Crystal record: TiRhGe (P-62m)

TiRhGe was derived from TiPdGe (P-62m) by replacing Pd by Rh.

How was it computed?
The geometry is from r2SCAN (our DFT code, 500 eV cutoff) under symmetry constraints. Single-point runs followed with the hybrid HSE06 (our DFT code) and the hybrid HSE12+SOC (our DFT code). Values from PBEsol (our DFT code) follow a separate relaxation.

Computing times, on virtual CPUs of a shared AMD EPYC server
Method | k-points | One run
r2SCAN (our DFT code) | 6×6×8 | 44 s on 1 CPU
r2SCAN (VASP) | 6×6×8 | not given
PBEsol (our DFT code) | 6×6×8 | 30 s on 1 CPU
LAK (VASP) | 6×6×8 | not given
r2SCAN-L (VASP) | 6×6×8 | not given
HSE06 (our DFT code) | 6×6×8 | 42 s on 8 CPUs
HSE12+SOC (our DFT code) | 6×6×8 | 4.3 min on 16 CPUs
One run is the wall time to compute the 9-atom cell from scratch, at fixed geometry with those k-points, plus any analysis of its bands, orbitals and charges, which differs between methods.

A machine-learned potential finds that this structure, once disturbed, distorts and gains at least 29 meV per atom. HSE06 tends to make a metal's bands too wide and its moments too large, so a GGA is often nearer to measurement. HSE12+SOC tends to make a metal's bands too wide and its moments too large, so a GGA is often nearer to measurement. HSE12 is a refit of the screened hybrid HSE06, with more exact exchange. The density of states is a broadened average over interpolated bands, and can be 20% or more from the value at the Fermi level itself.

Where are the atoms?
The crystal is hexagonal (P-62m). Its primitive cell in POSCAR format:
TiRhGe
1.0
6.4174 0 0
-3.2087 5.5576 0
0 0 3.8029
Ti Ge Rh
3 3 3
Direct
0.4273 0 0
0.5727 0.5727 0
0 0.4273 0
0 0 0
0.3333 0.6667 0.5
0.6667 0.3333 0.5
0.7489 0 0.5
0.2511 0.2511 0.5
0 0.7489 0.5

What is known of its stability?
At 0 K, PBEsol finds it unstable, with imaginary vibration at the zone centre (down to 35i cm⁻¹).

What does the calculation predict?
Property | Method and value
Formation energy (eV/atom) | r2SCAN gives −0.816, PBEsol gives −0.812
Volume per atom (Å³) | r2SCAN gives 15.07, PBEsol gives 14.82
Bulk modulus (GPa) | PBEsol gives 194
Density of states at E_F (states/eV per atom) | r2SCAN gives 0.81, HSE06 gives 0.53, PBEsol gives 0.98, HSE12+SOC gives 0.47
Shear modulus (GPa) | PBEsol gives 72
Debye temperature from elasticity (K) | PBEsol gives 399
Highest phonon at Γ (cm⁻¹) | PBEsol gives 293

It has no band gap in r2SCAN, and the states at the Fermi level are mainly Ti d and Rh d. It has none in HSE06 or HSE12+SOC either.